Relaxed structures from a DFT study of Si on O's site in YOF (R-3m)

They can include metastable forms and reference structures, such as a clean host or a free molecule. Learned potentials proposed many of the starting structures, and made any amorphous part.

A periodic cell (F22O21SiY22, charge -3, net moment 1 μB), relaxed in HSE06:
66
Lattice="7.5924 -6.5752 0 -7.5924 -2.1917 6.2998 -1.8981 -7.6711 -6.2998" pbc="T T T"
F 0.071 -9.616 -5.914
Y 1.839 -9.846 -4.555
Si -1.841 -7.592 -4.646
Y 3.455 -13.085 -4.526
Y -1.795 -10.143 -4.533
O 3.74 -10.922 -4.071
O 1.956 -7.703 -4.046
O 0.047 -11.139 -3.854
O -5.673 -9.91 -2.335
O -1.864 -9.902 -2.299
O 5.602 -9.851 -2.309
O 1.845 -9.843 -2.325
O -3.935 -6.528 -2.259
O -0.044 -13.227 -2.171
O 0.009 -6.523 -2.182
Y -1.913 -7.649 -1.916
Y -3.773 -10.932 -1.787
Y 3.751 -10.946 -1.771
Y 1.894 -7.617 -1.768
Y -0.004 -10.964 -1.668
Y -5.708 -7.71 -1.686
Y 5.705 -7.695 -1.687
Y 0.035 -4.362 -1.706
F -5.42 -12.078 -0.699
F -2.014 -11.903 -0.72
F 3.63 -8.912 -0.732
F -3.788 -8.771 -0.723
F -0.01 -8.756 -0.671
F 1.933 -5.493 -0.65
F -1.95 -5.449 -0.702
F 1.851 -11.955 -0.642
F -0.29 -2.35 -0.603
F -7.213 -8.984 -0.503
F -1.157 -13.741 0.411
F 4.993 -7.374 0.418
F -5.514 -7.491 0.645
F -0.037 -10.91 0.704
F -1.911 -7.664 0.73
F 1.871 -7.678 0.681
F 0.035 -4.552 0.688
F -3.813 -4.402 0.721
F 3.627 -4.364 0.684
F -3.754 -10.86 0.752
Y 3.784 -8.767 1.727
Y -1.891 -5.509 1.73
Y -1.915 -12.034 1.751
Y -0.014 -8.776 1.763
Y -3.778 -8.725 1.807
Y 1.842 -5.565 1.826
Y -5.642 -5.437 1.849
Y -7.26 -8.42 1.861
O -1.915 -3.302 2.209
O -1.868 -9.831 2.34
O 1.878 -9.826 2.318
O -0.01 -6.633 2.344
O -3.721 -6.513 2.339
O 3.624 -6.626 2.418
O -7.566 -6.294 2.441
O -1.834 -5.442 3.932
O -3.711 -8.776 4.058
O 0.011 -8.762 4.085
O -5.64 -5.354 4.115
Y -3.819 -6.56 4.564
Y -5.673 -3.231 4.634
Y -0.043 -6.561 4.657
F -1.925 -7.344 5.684

A periodic cell (F22O21SiY22, charge -4), relaxed in HSE06:
66
Lattice="7.5924 -6.5752 0 -7.5924 -2.1917 6.2998 -1.8981 -7.6711 -6.2998" pbc="T T T"
F 0.072 -9.617 -5.913
Y 1.84 -9.858 -4.561
Si -1.821 -7.578 -4.649
Y 3.466 -13.093 -4.535
Y -1.799 -10.127 -4.538
O 3.739 -10.929 -4.081
O 1.944 -7.739 -4.076
O 0.034 -11.14 -3.855
O -1.865 -9.907 -2.3
O 5.587 -9.854 -2.309
O 1.846 -9.847 -2.333
O -3.944 -6.521 -2.265
O -0.045 -13.231 -2.172
O -0.041 -6.552 -2.139
Y -1.93 -7.652 -1.922
Y -3.778 -10.936 -1.789
Y 3.748 -10.938 -1.77
Y 1.895 -7.561 -1.802
Y 0.003 -10.953 -1.666
Y -5.708 -7.709 -1.692
Y 5.724 -7.719 -1.692
Y 0.104 -4.393 -1.73
F -5.407 -12.083 -0.691
F -2.017 -11.905 -0.725
F 3.616 -8.912 -0.722
F -3.796 -8.768 -0.742
F -0.006 -8.773 -0.668
F -1.968 -5.44 -0.689
F 1.844 -11.957 -0.649
F 1.933 -5.508 -0.593
F -0.279 -2.366 -0.606
F -7.184 -8.984 -0.485
F -1.151 -13.74 0.401
F 5.015 -7.394 0.423
F -5.502 -7.483 0.623
F -0.051 -10.908 0.689
F -3.745 -10.845 0.743
F -1.909 -7.672 0.716
F 1.867 -7.683 0.689
F 0.043 -4.545 0.69
F -3.829 -4.397 0.723
F 3.622 -4.371 0.694
Y -1.925 -12.025 1.75
Y 3.767 -8.779 1.717
Y -1.872 -5.5 1.717
Y -0.02 -8.786 1.753
Y -3.822 -8.695 1.845
Y 1.84 -5.568 1.833
Y -7.232 -8.403 1.891
Y -5.633 -5.49 1.891
O -1.92 -3.292 2.199
O -1.863 -9.83 2.342
O 1.866 -9.828 2.323
O -0.008 -6.637 2.338
O -3.667 -6.49 2.321
O 3.625 -6.629 2.41
O -7.601 -6.261 2.43
O -1.818 -5.427 3.923
O -3.777 -2.239 3.958
O -3.661 -8.805 4.089
O 0.008 -8.748 4.089
O -5.629 -5.305 4.146
Y -3.872 -6.602 4.535
Y -5.679 -3.21 4.637
Y -0.059 -6.551 4.657
F -1.935 -7.315 5.697

A periodic cell (F22O21SiY22, charge +6), relaxed in DD-RSH-CAM:
66
Lattice="7.5924 -6.5752 0 -7.5924 -2.1917 6.2998 -1.8981 -7.6711 -6.2998" pbc="T T T"
F -0.036 -8.852 -5.686
Y 3.662 -13.042 -4.751
Y 1.812 -9.863 -4.561
Y -1.919 -9.983 -4.506
O 3.673 -10.812 -4.09
F -1.813 -7.835 -4.147
O -0.003 -10.957 -3.949
O 1.91 -7.672 -3.92
O 2.034 -14.114 -3.82
Si -1.695 -5.408 -3.193
O -0.364 -6.174 -2.662
O 5.934 -10.464 -2.641
O -2.998 -6.198 -2.642
O -0.027 -13.128 -2.272
O -5.709 -9.85 -2.263
O -1.922 -9.817 -2.213
O 1.856 -9.85 -2.223
Y -3.849 -11.007 -1.776
Y -0.017 -10.971 -1.744
Y 3.68 -10.845 -1.728
Y -5.867 -7.726 -1.665
Y 2.103 -7.709 -1.677
Y -1.867 -7.786 -1.442
Y 0.174 -4.298 -1.364
F 4.042 -8.794 -0.998
F 2.142 -12.188 -0.837
F -5.733 -12.083 -0.728
F -1.972 -12.115 -0.706
F -7.659 -8.77 -0.715
F 0.092 -8.538 -0.711
F -3.894 -8.28 -0.697
F 1.795 -5.596 -0.748
F -0.166 -2.22 -0.705
F -1.7 -5.543 -0.511
F -3.834 -10.7 0.548
F 3.73 -4.449 0.608
F -3.77 -4.265 0.596
F 0.024 -11.146 0.727
F 2.167 -7.649 0.674
F 5.648 -7.551 0.715
F -1.873 -7.805 0.772
F 0.112 -4.347 0.815
F -5.992 -7.498 0.881
O -1.587 -14.113 1.507
Y -2.143 -11.827 1.473
Y -7.444 -9.031 1.469
Y -5.495 -5.331 1.609
Y -1.86 -5.481 1.745
Y 0.056 -8.766 1.762
Y -3.779 -8.69 1.815
Y 3.87 -8.694 1.808
Y 1.956 -5.494 1.796
O 0.057 -6.595 2.242
O -3.774 -6.506 2.231
O 1.966 -9.823 2.254
O -1.892 -3.288 2.296
O -1.917 -9.891 2.392
O -5.808 -5.519 3.86
O 0.053 -8.746 3.966
O -3.734 -8.648 4.042
O -1.907 -5.48 3.969
Y -0.004 -6.539 4.431
Y -3.806 -6.488 4.494
Y -5.69 -3.31 4.47
Y -1.827 -9.635 4.601
F -1.716 -7.558 5.648

A periodic cell (F22O21SiY22, charge +5, net moment 1 μB), relaxed in DD-RSH-CAM:
66
Lattice="7.5924 -6.5752 0 -7.5924 -2.1917 6.2998 -1.8981 -7.6711 -6.2998" pbc="T T T"
F -0.021 -8.755 -5.676
Y 3.642 -13.032 -4.758
Y 1.818 -9.815 -4.562
Y -1.895 -9.984 -4.535
O 3.64 -10.811 -4.083
F -1.8 -7.872 -4.082
O 0.015 -10.958 -3.995
O 2.009 -14.138 -3.859
O 1.904 -7.638 -3.885
Si -1.782 -5.456 -3.152
O 5.816 -10.52 -2.574
O -3.094 -6.242 -2.606
O -0.46 -6.231 -2.616
O -0.021 -13.131 -2.316
O -5.716 -9.852 -2.274
O -1.877 -9.869 -2.226
O 1.844 -9.832 -2.219
Y -3.824 -10.966 -1.756
Y -0.001 -10.986 -1.758
Y 3.645 -10.854 -1.694
Y -5.838 -7.726 -1.693
Y 2.108 -7.703 -1.663
Y -1.849 -7.817 -1.466
Y 0.197 -4.281 -1.492
F 4.031 -8.786 -0.974
F 2.078 -12.184 -0.825
F -3.848 -8.442 -0.844
F 1.756 -5.616 -0.779
F -1.943 -12.16 -0.668
F -5.657 -12.035 -0.659
F -7.665 -8.694 -0.698
F 0.112 -8.463 -0.715
F -0.155 -2.216 -0.745
F -1.753 -5.594 -0.494
F 0.011 -10.928 0.602
F -3.768 -10.7 0.589
F 3.716 -4.47 0.576
F -3.795 -4.264 0.606
F -5.732 -7.676 0.715
F 2.157 -7.661 0.684
F 5.667 -7.544 0.703
F 0.101 -4.333 0.738
F -1.906 -7.859 0.762
O -1.735 -14.206 1.542
Y -2.065 -11.868 1.521
Y -7.41 -8.887 1.507
Y -1.884 -5.456 1.725
Y -5.577 -5.38 1.703
Y 0.051 -8.778 1.755
Y -3.774 -8.699 1.83
Y 3.855 -8.722 1.8
Y 1.936 -5.491 1.755
O 0.032 -6.581 2.217
O 1.942 -9.842 2.279
O -3.784 -6.507 2.25
O -1.881 -3.267 2.294
O -1.891 -9.919 2.435
O 0.057 -8.716 3.975
O -5.68 -5.444 3.99
O -1.888 -5.441 3.962
O -3.715 -8.638 4.058
Y 0.001 -6.52 4.411
Y -3.757 -6.462 4.516
Y -5.679 -3.273 4.511
Y -1.817 -9.627 4.616
F -1.719 -7.533 5.636

A periodic cell (F22O21SiY22, charge +4), relaxed in DD-RSH-CAM:
66
Lattice="7.5924 -6.5752 0 -7.5924 -2.1917 6.2998 -1.8981 -7.6711 -6.2998" pbc="T T T"
F -0.076 -8.739 -5.564
Y 3.513 -13.003 -4.879
Y 1.819 -9.81 -4.534
O 3.692 -11.004 -4.048
O -0.069 -10.98 -3.921
O 1.825 -7.603 -3.912
Si -1.997 -7.428 -3.437
O -1.924 -8.959 -2.798
O -0.696 -6.71 -2.656
O -3.316 -6.797 -2.573
O 5.694 -9.933 -2.363
O 0.027 -13.189 -2.25
O 1.951 -9.882 -2.291
O -5.679 -9.849 -2.308
O 3.817 -6.637 -2.238
Y 3.864 -10.959 -1.804
Y -5.683 -7.728 -1.81
Y -0.023 -4.378 -1.839
Y 0.188 -11.069 -1.711
Y -3.926 -11.007 -1.671
Y 2.029 -7.783 -1.665
Y 5.724 -7.72 -1.749
Y -1.869 -7.69 -0.952
F 2.132 -12.172 -0.916
F -1.873 -11.491 -0.914
F 1.589 -5.698 -0.949
F -5.735 -12.004 -0.665
F -7.527 -8.775 -0.744
F 3.842 -8.845 -0.721
F -0.026 -2.281 -0.745
F -3.686 -8.826 -0.585
F -0.001 -8.741 -0.609
F -1.929 -5.55 -0.525
F -1.882 -14.006 0.491
F 0.15 -11.017 0.634
F -5.592 -7.665 0.6
F 3.558 -4.401 0.553
F 1.964 -7.693 0.71
F 5.712 -7.687 0.689
F -3.77 -4.37 0.743
F 0.017 -4.439 0.665
F -3.86 -10.98 0.772
F -1.88 -7.711 1.134
Y -7.4 -8.614 1.474
Y -0.006 -2.377 1.528
Y -1.899 -12.047 1.701
Y 3.841 -8.782 1.741
Y -5.628 -5.452 1.759
Y 1.838 -5.513 1.78
Y -3.806 -8.833 1.872
Y 0.09 -8.83 1.856
Y -1.911 -5.452 1.883
O -1.848 -9.936 2.315
O 1.96 -9.87 2.344
O -7.52 -6.585 2.251
O -3.815 -6.6 2.339
O 0.018 -6.585 2.334
O 3.8 -6.513 2.289
O -1.816 -3.299 2.393
O -5.716 -5.493 4.012
O 0.02 -8.795 4.053
O -1.928 -5.48 4.096
Y -3.851 -6.595 4.527
Y 0 -6.616 4.533
Y -5.681 -3.316 4.566
F -1.932 -7.682 5.549

A periodic cell (F22O21SiY22, charge +3, net moment 1 μB), relaxed in DD-RSH-CAM:
66
Lattice="7.5924 -6.5752 0 -7.5924 -2.1917 6.2998 -1.8981 -7.6711 -6.2998" pbc="T T T"
F -0.236 -8.625 -5.42
Y 3.554 -13.044 -4.888
Y -1.892 -10.036 -4.602
Y 1.855 -9.809 -4.534
O 0.025 -10.989 -3.996
O 3.646 -11.01 -4.022
O 1.839 -7.585 -3.948
Si -1.949 -6.179 -3.151
O -1.878 -9.82 -2.363
O -3.331 -6.779 -2.405
O -0.544 -6.749 -2.442
O 0.012 -13.188 -2.32
O -5.657 -9.847 -2.336
O 1.925 -9.817 -2.27
O 5.684 -9.788 -2.29
Y 0.055 -11.03 -1.755
Y -5.689 -7.702 -1.81
Y 5.74 -7.651 -1.765
Y -3.822 -11.002 -1.741
Y 3.832 -10.867 -1.715
Y 1.975 -7.714 -1.69
Y -0.033 -4.291 -1.743
Y -1.888 -8.044 -1.207
F 2.069 -12.137 -0.933
F 1.663 -5.598 -0.897
F -1.897 -11.927 -0.765
F -7.478 -8.783 -0.759
F 3.871 -8.727 -0.651
F 0.008 -2.22 -0.697
F -5.78 -11.946 -0.616
F -3.833 -8.842 -0.599
F 0.074 -8.779 -0.585
F -1.907 -5.509 -0.549
F -1.871 -14.124 0.428
F 3.632 -4.412 0.53
F 0.095 -11.039 0.643
F -5.643 -7.607 0.599
F 1.96 -7.645 0.704
F -3.842 -4.354 0.674
F 0.038 -4.371 0.691
F -3.813 -10.986 0.775
F 5.926 -7.542 0.842
F -1.907 -7.743 0.908
Y -7.396 -8.646 1.457
Y -1.906 -12.105 1.732
Y 3.82 -8.775 1.743
Y 1.856 -5.506 1.73
Y -5.667 -5.445 1.739
Y -3.788 -8.818 1.83
Y 0.059 -8.797 1.818
Y -1.935 -5.485 1.76
O -1.848 -9.904 2.301
O 1.939 -9.844 2.323
O -7.511 -6.603 2.301
O -3.825 -6.596 2.291
O -0.015 -6.569 2.267
O 3.829 -6.511 2.279
O -1.893 -3.319 2.288
O -3.793 -8.796 4.027
O 0.031 -8.744 4.029
O -1.961 -5.473 4.021
O -5.713 -5.448 3.996
Y -3.858 -6.567 4.499
Y -0.02 -6.535 4.497
Y -5.676 -3.281 4.543
F -1.957 -7.668 5.527

A periodic cell (F22O21SiY22, charge +2), relaxed in DD-RSH-CAM:
66
Lattice="7.5924 -6.5752 0 -7.5924 -2.1917 6.2998 -1.8981 -7.6711 -6.2998" pbc="T T T"
F -0.156 -8.673 -5.485
Y 3.584 -13.08 -4.869
Y -1.891 -10.004 -4.609
Y 1.851 -9.82 -4.541
O 3.618 -11.014 -4.066
O 0.014 -10.99 -4
O 1.843 -7.599 -3.95
Si -1.939 -6.171 -3.15
O -1.871 -9.849 -2.358
O -0.471 -6.696 -2.365
O 0.024 -13.194 -2.328
O -5.66 -9.855 -2.33
O 1.924 -9.833 -2.284
O 5.679 -9.718 -2.267
O -3.389 -6.721 -2.321
Y 0.069 -11.036 -1.753
Y 3.891 -10.945 -1.761
Y -5.669 -7.702 -1.804
Y 5.727 -7.636 -1.752
Y -0.097 -4.364 -1.782
Y -3.817 -11.013 -1.738
Y 1.961 -7.724 -1.695
Y -1.881 -8.044 -1.264
F 2.037 -12.131 -0.889
F 1.689 -5.591 -0.867
F -1.892 -11.955 -0.773
F -7.488 -8.781 -0.754
F 0.02 -2.219 -0.69
F -5.761 -11.983 -0.646
F -3.814 -8.865 -0.612
F 0.071 -8.795 -0.592
F 3.83 -8.722 -0.65
F -1.896 -5.46 -0.514
F -1.873 -14.131 0.443
F 3.635 -4.432 0.536
F 0.084 -11.023 0.646
F -5.628 -7.647 0.594
F 1.941 -7.649 0.715
F -3.833 -4.353 0.686
F 0.04 -4.365 0.708
F -3.815 -10.99 0.764
F 5.849 -7.592 0.773
F -1.904 -7.738 0.863
Y -7.414 -8.681 1.472
Y 3.815 -8.784 1.734
Y -5.664 -5.453 1.724
Y 1.856 -5.504 1.718
Y -1.911 -12.155 1.773
Y -3.785 -8.822 1.821
Y 0.044 -8.806 1.815
Y -1.928 -5.48 1.762
O -1.858 -9.889 2.295
O 1.93 -9.849 2.32
O -7.48 -6.601 2.253
O -3.814 -6.601 2.285
O -0.017 -6.573 2.271
O 3.834 -6.526 2.281
O -1.887 -3.31 2.293
O -3.805 -8.789 4.023
O 0.031 -8.742 4.03
O -5.719 -5.463 3.981
O -1.957 -5.48 4.018
Y -3.876 -6.569 4.501
Y -0.012 -6.535 4.5
Y -5.687 -3.306 4.543
F -1.951 -7.655 5.538

A periodic cell (F22O21SiY22, charge +1, net moment 1 μB), relaxed in DD-RSH-CAM:
66
Lattice="7.5924 -6.5752 0 -7.5924 -2.1917 6.2998 -1.8981 -7.6711 -6.2998" pbc="T T T"
F -0.17 -8.671 -5.438
Y 3.417 -13.098 -4.883
Y -1.903 -9.973 -4.586
Y 1.855 -9.817 -4.566
O 3.649 -10.952 -4.121
O -0.013 -10.998 -4.006
Si -2.207 -6.243 -3.215
O -3.771 -6.601 -2.493
O 0.003 -13.188 -2.313
O 1.92 -9.852 -2.298
O -5.659 -9.847 -2.326
O -1.854 -9.821 -2.346
O 5.684 -9.793 -2.27
O 0.11 -6.722 -2.281
Y 0.053 -11.025 -1.756
Y 3.833 -10.926 -1.772
Y -5.703 -7.694 -1.797
Y 5.732 -7.68 -1.761
Y -0.083 -4.482 -1.8
Y -3.798 -10.958 -1.734
Y 1.972 -7.689 -1.731
Y -1.71 -7.918 -1.346
F 1.976 -12.1 -0.788
F -1.881 -11.968 -0.781
F -7.48 -8.819 -0.701
F -3.741 -8.739 -0.681
F 1.858 -5.515 -0.707
F 0.014 -2.196 -0.669
F -5.77 -11.952 -0.649
F 0.077 -8.897 -0.584
F 3.863 -8.729 -0.644
F -1.931 -5.58 -0.508
F -1.782 -14.148 0.468
F -5.64 -7.665 0.638
F 3.634 -4.322 0.563
F 0.048 -11.042 0.686
F -3.755 -10.947 0.659
F 1.874 -7.705 0.687
F -3.825 -4.353 0.674
F -0.02 -4.377 0.693
F -1.854 -7.743 0.844
F 5.808 -7.576 0.784
Y 3.782 -8.799 1.738
Y -7.403 -8.705 1.655
Y -5.676 -5.467 1.729
Y 1.796 -5.506 1.707
Y -1.896 -12.165 1.756
Y -3.743 -8.812 1.766
Y 0.036 -8.815 1.811
Y -1.931 -5.477 1.776
O 3.697 -6.577 2.22
O -5.63 -9.851 2.255
O -1.852 -9.918 2.302
O 1.919 -9.868 2.33
O -7.489 -6.59 2.272
O -3.803 -6.586 2.277
O -0.033 -6.576 2.297
O -1.892 -3.297 2.294
O -3.771 -8.771 3.993
O 0.023 -8.754 4.031
O -5.715 -5.486 3.995
O -1.944 -5.455 4.029
Y -3.863 -6.566 4.493
Y -0.008 -6.551 4.542
Y -5.695 -3.306 4.564
F -1.952 -7.651 5.544

A periodic cell (F22O21SiY22), relaxed in DD-RSH-CAM:
66
Lattice="7.5924 -6.5752 0 -7.5924 -2.1917 6.2998 -1.8981 -7.6711 -6.2998" pbc="T T T"
F -0.087 -8.684 -5.503
Y 3.212 -13.084 -4.912
Y 1.822 -9.767 -4.554
Y -1.924 -9.78 -4.499
O 3.629 -10.922 -4.127
O -0.091 -10.947 -3.992
O 1.963 -7.632 -3.971
Si -2.276 -6.736 -3.616
O -3.754 -6.72 -2.598
O -5.646 -9.844 -2.366
O -0.024 -13.149 -2.292
O 1.888 -9.887 -2.308
O 5.695 -9.924 -2.302
O -1.856 -9.808 -2.269
O 0.223 -6.653 -2.042
Y 3.821 -11.045 -1.889
Y 5.734 -7.759 -1.764
Y -5.712 -7.709 -1.789
Y 0.006 -10.998 -1.736
Y -3.779 -10.907 -1.726
Y 2.032 -7.714 -1.683
Y -0.002 -4.471 -1.726
Y -1.646 -7.798 -1.373
F 2.057 -12.147 -0.818
F -1.955 -11.932 -0.758
F -7.422 -8.867 -0.761
F -5.713 -11.892 -0.692
F 3.831 -8.866 -0.729
F -3.75 -8.687 -0.65
F -2.023 -5.596 -0.617
F 2.016 -5.513 -0.627
F -0.024 -2.192 -0.636
F 0.045 -8.931 -0.543
F -1.359 -13.956 0.373
F 5.524 -7.6 0.626
F -0.063 -4.444 0.648
F 3.561 -4.139 0.558
F 0.083 -11.115 0.672
F -3.799 -10.901 0.683
F 1.867 -7.759 0.677
F -5.675 -7.654 0.684
F -3.808 -4.371 0.749
F -1.855 -7.715 0.869
Y -1.871 -12.234 1.74
Y 3.77 -8.804 1.718
Y 1.721 -5.455 1.732
Y -3.736 -8.819 1.767
Y 0.022 -8.826 1.823
Y -7.441 -8.667 1.772
Y -5.661 -5.475 1.753
Y -1.929 -5.441 1.767
O 3.56 -6.59 2.249
O -1.839 -9.966 2.301
O 1.898 -9.879 2.348
O -3.794 -6.589 2.294
O -0.039 -6.586 2.305
O -1.858 -3.243 2.282
O -7.443 -6.565 2.385
O -3.701 -8.778 4.019
O -5.681 -5.47 4.047
O -1.93 -5.419 3.994
O -0.004 -8.763 4.052
Y -3.823 -6.545 4.492
Y -0.008 -6.544 4.549
Y -5.676 -3.283 4.589
F -1.922 -7.524 5.574

A periodic cell (F22O21SiY22, charge -1, net moment 1 μB), relaxed in DD-RSH-CAM:
66
Lattice="7.5924 -6.5752 0 -7.5924 -2.1917 6.2998 -1.8981 -7.6711 -6.2998" pbc="T T T"
Y 3.524 -12.846 -4.497
Y 1.824 -9.763 -4.52
Si -1.903 -7.715 -4.494
O -0.028 -11.011 -4.056
O 3.722 -10.753 -3.907
O 2.048 -7.618 -3.896
O -0.012 -13.123 -2.326
O -1.949 -9.895 -2.342
O 5.724 -9.854 -2.26
O -5.705 -9.808 -2.274
O 1.783 -9.83 -2.3
O -3.92 -6.467 -2.274
O 0.085 -6.503 -2.27
Y -0.052 -10.926 -1.761
Y -1.918 -7.623 -1.786
Y 0.019 -4.365 -1.761
Y -3.807 -10.977 -1.681
Y 3.756 -10.895 -1.69
Y 1.895 -7.657 -1.69
Y 5.721 -7.673 -1.677
Y -5.712 -7.638 -1.745
F 1.831 -11.99 -0.661
F -1.872 -11.912 -0.721
F 3.59 -8.811 -0.729
F -3.738 -8.74 -0.727
F -0.072 -8.721 -0.699
F -1.961 -5.531 -0.723
F 1.955 -5.478 -0.657
F -7.598 -8.497 -0.606
F 0.268 -2.329 -0.612
F 5.553 -5.632 -0.549
F -6.934 -10.646 0.41
F -1.995 -1.886 0.421
F -2.253 -13.903 0.535
F -5.525 -7.608 0.641
F -0.077 -4.595 0.637
F -3.804 -10.912 0.686
F 0.006 -10.892 0.706
F -1.887 -7.688 0.737
F 1.85 -7.685 0.716
F -3.802 -4.409 0.694
F 3.714 -4.251 0.672
Y 1.86 -5.533 1.743
Y -5.655 -5.426 1.732
Y -0.142 -2.612 1.741
Y -1.905 -12.029 1.76
Y -3.7 -8.782 1.775
Y 0.022 -8.787 1.774
Y 3.811 -8.789 1.773
Y -7.235 -8.614 1.766
Y -1.925 -5.605 1.799
O 3.751 -6.574 2.244
O -1.857 -9.862 2.332
O 1.921 -9.856 2.311
O -3.792 -6.606 2.326
O 0.008 -6.629 2.338
O -7.554 -6.489 2.259
O -2.026 -3.49 2.429
O -3.734 -8.789 4.031
O -5.66 -5.499 3.964
O 0.034 -8.795 4.072
O -1.852 -5.608 4.052
Y -3.778 -6.611 4.577
Y 0.027 -6.584 4.622
Y -5.65 -3.319 4.591
F -3.695 -4.474 5.461

A periodic cell (F22O21SiY22, charge -2), relaxed in DD-RSH-CAM:
66
Lattice="7.5924 -6.5752 0 -7.5924 -2.1917 6.2998 -1.8981 -7.6711 -6.2998" pbc="T T T"
F 0.085 -9.612 -5.916
Si -1.888 -7.624 -4.625
Y 3.419 -13.059 -4.519
Y -1.789 -10.186 -4.531
Y 1.846 -9.828 -4.549
O 3.741 -10.907 -4.061
O 0.057 -11.14 -3.854
O -5.662 -9.902 -2.331
O -1.862 -9.9 -2.297
O 5.625 -9.86 -2.322
O 1.841 -9.834 -2.329
O -3.933 -6.531 -2.256
O -0.047 -13.224 -2.167
O 0.086 -6.485 -2.248
Y -1.896 -7.648 -1.901
Y 3.754 -10.952 -1.776
Y -3.764 -10.931 -1.785
Y -0.012 -10.973 -1.669
Y -5.706 -7.704 -1.673
Y 1.899 -7.658 -1.732
Y 5.694 -7.678 -1.679
Y -0.005 -4.347 -1.689
F 3.647 -8.924 -0.751
F -5.423 -12.063 -0.705
F -2.016 -11.901 -0.718
F -3.781 -8.769 -0.707
F -0.016 -8.734 -0.679
F -1.933 -5.473 -0.722
F 1.938 -5.479 -0.694
F 1.855 -11.947 -0.635
F -0.296 -2.353 -0.606
F -7.226 -8.98 -0.527
F -1.169 -13.73 0.417
F 4.934 -7.346 0.396
F -0.026 -10.909 0.72
F 1.874 -7.673 0.681
F -5.541 -7.503 0.698
F 0.021 -4.567 0.691
F -3.795 -4.41 0.725
F 3.63 -4.346 0.683
F -3.752 -10.87 0.776
F -1.912 -7.658 0.759
Y 3.799 -8.751 1.737
Y -1.919 -5.524 1.742
Y -1.893 -12.037 1.751
Y -3.723 -8.76 1.774
Y -0.005 -8.764 1.777
Y -7.32 -8.455 1.798
Y 1.835 -5.567 1.826
Y -5.641 -5.375 1.802
O -1.909 -3.319 2.218
O -5.629 -9.818 2.28
O -1.859 -9.837 2.346
O 1.892 -9.814 2.315
O -3.796 -6.551 2.362
O -0.016 -6.628 2.352
O 3.619 -6.618 2.432
O -7.49 -6.362 2.444
O -1.852 -5.453 3.932
O -3.76 -8.753 4.027
O 0.017 -8.772 4.079
O -5.645 -5.398 4.082
Y -3.783 -6.529 4.596
Y -5.662 -3.251 4.629
Y -0.039 -6.566 4.655
F -1.927 -7.353 5.672

A periodic cell (F22O21SiY22, charge -3, net moment 1 μB), relaxed in DD-RSH-CAM:
66
Lattice="7.5924 -6.5752 0 -7.5924 -2.1917 6.2998 -1.8981 -7.6711 -6.2998" pbc="T T T"
F 0.081 -9.632 -5.921
Y 1.843 -9.851 -4.556
Si -1.83 -7.59 -4.633
Y 3.446 -13.078 -4.526
Y -1.794 -10.156 -4.532
O 3.736 -10.918 -4.07
O 1.959 -7.704 -4.045
O 0.045 -11.142 -3.854
O -5.669 -9.909 -2.339
O -1.862 -9.9 -2.301
O 5.598 -9.855 -2.313
O 1.837 -9.841 -2.331
O -3.939 -6.524 -2.262
O -0.043 -13.231 -2.173
O 0.005 -6.526 -2.178
Y -1.916 -7.65 -1.915
Y -3.766 -10.933 -1.787
Y 3.744 -10.946 -1.771
Y 1.894 -7.615 -1.766
Y -0.009 -10.967 -1.666
Y -5.705 -7.707 -1.686
Y 5.711 -7.697 -1.685
Y 0.039 -4.367 -1.706
F -5.414 -12.077 -0.699
F -2.015 -11.899 -0.723
F 3.622 -8.918 -0.737
F -3.788 -8.768 -0.731
F -0.014 -8.755 -0.675
F -1.954 -5.452 -0.701
F 1.846 -11.949 -0.642
F 1.933 -5.493 -0.648
F -0.29 -2.37 -0.607
F -7.196 -8.977 -0.506
F -1.144 -13.72 0.405
F 4.971 -7.376 0.409
F -5.515 -7.49 0.647
F -0.041 -10.903 0.703
F -1.914 -7.665 0.741
F 1.869 -7.677 0.684
F 0.035 -4.554 0.692
F -3.816 -4.402 0.727
F 3.627 -4.368 0.688
F -3.748 -10.854 0.754
Y -1.914 -12.025 1.748
Y 3.78 -8.771 1.725
Y -1.889 -5.511 1.729
Y -0.015 -8.776 1.762
Y -3.772 -8.728 1.81
Y 1.836 -5.57 1.828
Y -7.255 -8.414 1.863
Y -5.637 -5.431 1.851
O -1.913 -3.305 2.207
O -1.865 -9.831 2.346
O 1.877 -9.824 2.319
O -0.012 -6.635 2.346
O -3.718 -6.513 2.344
O 3.624 -6.627 2.418
O -7.567 -6.29 2.443
O -1.831 -5.441 3.93
O -3.709 -8.78 4.056
O 0.014 -8.762 4.078
O -5.637 -5.352 4.112
Y -3.819 -6.561 4.566
Y -5.672 -3.229 4.636
Y -0.044 -6.561 4.661
F -1.938 -7.334 5.682
